Relaxed structures: HfZrMo4

The amount of W in HfZrMo4 was varied, by putting it in place of one Mo atom in cells of 24 and 6 atoms. In each cell the atoms and the lattice relaxed.

HfZrMo4 (F-43m), relaxed in PBEsol:
{"group": "F-43m", "cell": {"a": 7.514}, "sites": [["Hf", "4d", 0.25, 0.25, 0.75], ["Mo", "16e", 0.125, 0.125, 0.125], ["Zr", "4b", 0, 0, 0.5]]}

W substituting for Mo in HfZrMo4 (F-43m), 6.25% W, relaxed in PBEsol:
{"group": "R3m", "cell": {"a": 10.617, "c": 13.033}, "sites": [["Hf", "3a", 0, 0, 0.2502], ["Hf", "9b", 0.167, 0.3341, 0.5833], ["Mo", "9b", 0, 0.5, 0.875], ["Mo", "9b", 0.0835, 0.167, 0.0421], ["Mo", "9b", 0.1669, 0.0835, 0.708], ["Mo", "18c", 0.0835, 0.4168, "1/24"], ["W", "3a", 0, 0, 0.875], ["Zr", "3a", 0, 0, 0.4999], ["Zr", "9b", 0.0007, 0.5003, 0.5]]}

W substituting for Mo in HfZrMo4 (F-43m), 25% W, relaxed in PBEsol:
6
Lattice="-0.0197 3.7727 3.7727 3.753 0 3.753 3.753 3.753 0" pbc="T T T"
Hf 1.872 1.881 1.881
Zr 3.743 3.763 3.763
W 6.561 4.699 4.699
Mo 4.674 6.585 4.709
Mo 4.674 4.709 6.585
Mo 6.55 6.585 6.585
